Relaxed structures: Sr3Pt4Al4

One point defect at a time was put into Sr3Pt4Al4: Pt-on-Al antisite; Al-on-Pt antisite; Pt interstitial. The perfect cell has 33 atoms. Its lattice was held, and the atoms relaxed.

Sr3Pt4Al4 (I-42m), relaxed in r2SCAN:
{"group": "I-42m", "cell": {"a": 7.854, "c": 7.854}, "sites": [["Al", "8i", 0.1278, 0.1278, 0.1274], ["Pt", "8i", 0.1881, 0.1881, 0.8112], ["Sr", "2b", 0, 0, 0.5], ["Sr", "4c", 0, 0.5, 0]]}

Sr3Pt4Al4 (I-42m), relaxed in PBEsol:
{"group": "I-42m", "cell": {"a": 7.813, "c": 7.813}, "sites": [["Al", "8i", 0.1294, 0.1294, 0.129], ["Pt", "8i", 0.187, 0.187, 0.8123], ["Sr", "2b", 0, 0, 0.5], ["Sr", "4c", 0, 0.5, 0]]}

A neutral Pt-on-Al antisite in Sr3Pt4Al4 (I-42m), 33-atom cell, relaxed in r2SCAN:
33
Lattice="7.854 0 0 0 0 -7.854 3.927 11.7809 3.927" pbc="T T T"
Al 0.952 0.983 -6.857
Pt 6.345 1.439 -6.345
Pt 2.243 2.42 -5.408
Pt 5.411 5.67 -5.411
Al 2.912 4.901 -4.92
Pt 4.849 3.053 -4.849
Sr 4.098 0.085 -4.098
Sr 7.764 3.875 -3.963
Sr 7.759 7.826 -3.967
Sr 0.139 0.001 -3.92
Sr 3.832 7.845 -3.832
Al 2.933 2.873 -2.933
Al 4.92 4.901 -2.912
Al 10.753 10.787 -2.899
Pt 5.403 10.303 -2.486
Pt 2.45 5.318 -2.45
Pt 5.408 2.42 -2.243
Pt 1.455 1.466 -1.455
Pt 6.396 6.375 -1.487
Pt 9.361 9.259 -1.507
Al 6.872 8.882 -1.051
Al 6.857 0.983 -0.952
Al 8.888 6.811 -1.034
Sr 3.92 0.001 -0.139
Sr 7.849 3.913 0.005
Sr 3.963 3.875 0.09
Sr 3.967 7.826 0.095
Al 6.893 6.908 0.961
Al 8.905 8.882 0.982
Pt 6.451 9.418 1.403
Pt 9.341 6.375 1.458
Pt 10.34 10.303 2.451
Al 4.941 10.737 2.913

A neutral Pt-on-Al antisite in Sr3Pt4Al4 (I-42m), 33-atom cell, relaxed in PBEsol:
33
Lattice="7.8132 0 0 0 0 -7.8132 3.9066 11.7198 3.9066" pbc="T T T"
Al 0.947 0.987 -6.809
Pt 6.308 1.439 -6.308
Pt 2.24 2.418 -5.373
Pt 5.371 5.636 -5.371
Al 2.894 4.884 -4.91
Pt 4.826 3.035 -4.826
Sr 4.073 0.08 -4.073
Sr 0.128 0.005 -3.896
Sr 7.728 3.855 -3.946
Sr 7.724 7.786 -3.95
Sr 3.813 7.806 -3.813
Al 2.913 2.84 -2.913
Al 4.91 4.884 -2.894
Al 10.684 10.729 -2.871
Pt 5.364 10.255 -2.475
Pt 2.446 5.279 -2.446
Pt 5.373 2.418 -2.24
Pt 6.371 6.347 -1.478
Pt 9.308 9.203 -1.495
Pt 1.443 1.451 -1.443
Al 6.828 8.842 -1.059
Al 8.855 6.759 -1.041
Al 6.809 0.987 -0.947
Sr 3.896 0.005 -0.128
Sr 7.81 3.891 0.003
Sr 3.946 3.855 0.085
Sr 3.95 7.786 0.089
Al 6.849 6.863 0.964
Al 8.872 8.842 0.985
Pt 9.291 6.347 1.442
Pt 6.425 9.361 1.389
Pt 10.288 10.255 2.45
Al 4.926 10.671 2.887

A neutral Al-on-Pt antisite in Sr3Pt4Al4 (I-42m), 33-atom cell, relaxed in r2SCAN:
33
Lattice="7.854 0 0 0 0 -7.854 3.927 11.7809 3.927" pbc="T T T"
Al 1.098 0.998 -6.864
Al 6.368 1.54 -6.368
Pt 2.459 2.47 -5.386
Pt 5.371 5.441 -5.371
Al 4.863 3.006 -4.863
Al 2.887 4.949 -4.904
Sr 3.991 0.011 -3.991
Sr 7.827 3.928 -3.964
Sr 7.812 7.827 -3.91
Sr 3.886 7.852 -3.886
Al 2.897 2.926 -2.897
Al 4.904 4.949 -2.887
Al 10.779 10.75 -2.925
Pt 5.386 2.47 -2.459
Pt 5.419 10.29 -2.455
Pt 2.411 5.408 -2.411
Pt 1.484 1.46 -1.484
Pt 6.362 6.38 -1.454
Pt 9.326 9.324 -1.473
Al 6.864 0.998 -1.098
Al 8.844 6.893 -0.99
Al 6.835 8.868 -0.983
Sr 7.987 3.965 -0.133
Sr 3.964 3.928 0.027
Sr 3.91 7.827 0.042
Sr 4.085 11.664 0.004
Al 6.839 6.84 1.015
Al 8.837 8.868 1.019
Pt 9.308 6.38 1.492
Pt 6.358 9.345 1.495
Pt 10.309 10.29 2.435
Al 4.901 10.767 2.953
Sr 7.85 11.664 3.769

A neutral Al-on-Pt antisite in Sr3Pt4Al4 (I-42m), 33-atom cell, relaxed in PBEsol:
33
Lattice="7.8132 0 0 0 0 -7.8132 3.9066 11.7198 3.9066" pbc="T T T"
Al 1.107 0.999 -6.823
Al 6.334 1.527 -6.334
Pt 2.439 2.465 -5.345
Pt 5.335 5.403 -5.335
Al 2.857 4.934 -4.885
Al 4.843 2.978 -4.843
Sr 3.959 0.014 -3.959
Sr 7.78 3.908 -3.932
Sr 3.878 7.809 -3.878
Sr 7.785 7.789 -3.892
Al 2.869 2.904 -2.869
Al 4.885 4.934 -2.857
Al 10.723 10.677 -2.91
Pt 5.388 10.243 -2.453
Pt 5.345 2.465 -2.439
Pt 2.405 5.377 -2.405
Pt 1.471 1.442 -1.471
Pt 9.272 9.281 -1.458
Pt 6.341 6.354 -1.444
Al 6.823 0.999 -1.107
Al 8.81 6.849 -0.997
Al 6.794 8.831 -0.991
Sr 7.935 3.942 -0.122
Sr 3.932 3.908 0.033
Sr 3.892 7.789 0.028
Sr 4.054 11.607 -0.003
Al 6.793 6.792 1.021
Al 8.804 8.831 1.019
Pt 9.258 6.354 1.472
Pt 6.335 9.282 1.478
Pt 10.266 10.243 2.425
Al 4.895 10.698 2.919
Sr 7.817 11.607 3.759

A neutral Pt interstitial in Sr3Pt4Al4 (I-42m), 33-atom cell, relaxed in r2SCAN:
{"group": "I-4", "cell": {"a": 7.854, "c": 23.562}, "sites": [["Al", "8g", 0.1234, 0.8704, 0.6246], ["Al", "8g", 0.1243, 0.1302, 0.0423], ["Al", "8g", 0.1338, 0.8553, 0.2915], ["Pt", "2c", 0, 0.5, 0.25], ["Pt", "8g", 0.1744, 0.1833, 0.2709], ["Pt", "8g", 0.1811, 0.1957, 0.6025], ["Pt", "8g", 0.1864, 0.8073, 0.0625], ["Sr", "2b", 0, 0, 0.5], ["Sr", "4e", 0, 0, 0.1678], ["Sr", "4f", 0, 0.5, 0.1336], ["Sr", "4f", 0, 0.5, 0.5154], ["Sr", "4f", 0, 0.5, 0.6724]]}

A neutral Pt interstitial in Sr3Pt4Al4 (I-42m), 33-atom cell, relaxed in PBEsol:
{"group": "I-4", "cell": {"a": 7.813, "c": 23.44}, "sites": [["Al", "8g", 0.1253, 0.8697, 0.624], ["Al", "8g", 0.1259, 0.1313, 0.0429], ["Al", "8g", 0.1352, 0.8507, 0.291], ["Pt", "2c", 0, 0.5, 0.25], ["Pt", "8g", 0.1743, 0.1796, 0.2712], ["Pt", "8g", 0.1803, 0.1944, 0.6028], ["Pt", "8g", 0.1858, 0.8087, 0.0621], ["Sr", "2b", 0, 0, 0.5], ["Sr", "4e", 0, 0, 0.1678], ["Sr", "4f", 0, 0.5, 0.1336], ["Sr", "4f", 0, 0.5, 0.5149], ["Sr", "4f", 0, 0.5, 0.672]]}
